BaCuTeO6 (P312)

The starting structure is a calculated one from the Alexandria database (agm005093356).

How was it computed?
The geometry is from r2SCAN (VASP, 520 eV cutoff) under symmetry constraints. Values from PBEsol (VASP) and the machine-learned potential SevenNet-0 follow a separate relaxation.

Computing times, on virtual CPUs of a shared Intel Xeon server
Method | k-points | One run
r2SCAN (VASP) | 7×7×5 | not given
PBEsol (VASP) | 7×7×5 | not given
SevenNet-0 | n/a | under 1 s on 1 CPU
PBEsol+DMFT (w2dynamics) | 8×8×6 | 5 min on 8 CPUs
One run is the wall time to compute the 9-atom cell from scratch, at fixed geometry with those k-points, plus any analysis of its bands, orbitals and charges, which differs between methods. DMFT's k-points and times are for primitive cells, which can have fewer atoms, and one run covers its bands and all the iterations of its loop.

The density of states is a broadened average over interpolated bands, and can be 20% or more from the value at the Fermi level itself.

Where are the atoms?
The crystal is trigonal (P312). Its primitive cell in POSCAR format:
BaCuTeO6
1.0
5.1397 0 0
-2.5699 4.4511 0
0 0 5.7836
O Cu Te Ba
6 1 1 1
Direct
0.3916 0.0029 0.6906
0.9971 0.3887 0.6906
0.6113 0.6084 0.6906
0.9971 0.6084 0.3094
0.6113 0.0029 0.3094
0.3916 0.3887 0.3094
0.3333 0.6667 0.5
0.6667 0.3333 0.5
0 0 0

What does the calculation predict?
Property | r2SCAN | PBEsol | SevenNet-0
Formation energy (eV/atom) | −1.441 | −1.356 | −1.308
Volume per atom (Å³) | 14.70 | 14.59 | 15.25
Bulk modulus (GPa) | n/a | 91 | 77
Density of states at E_F (states/eV per atom) | 0.52 | 0.56 | n/a
Shear modulus (GPa) | n/a | 34 | 29
Debye temperature from elasticity (K) | n/a | 342 | 321
Highest phonon at Γ (cm⁻¹) | n/a | 663 | 622

It has no band gap in r2SCAN, and the states at the Fermi level are mainly O p and Cu d. The hybrid HSE06 in the program VASP has no result, as it failed a test of convergence. Dynamical mean-field theory (PBEsol+DMFT in w2dynamics; U = 9.4 eV and J = 0.98 eV on Cu d; a static U of 8 eV on O p and 2 eV on Te p) describes the paramagnet at 600 K. Such results depend on U and J, and some true Mott insulators stay metals. The paramagnet is a Fermi liquid. It has a mass enhancement of 1.3 and no large unscreened d moment.

What is known of its stability?
At 0 K, PBEsol finds no imaginary vibration at the zone centre.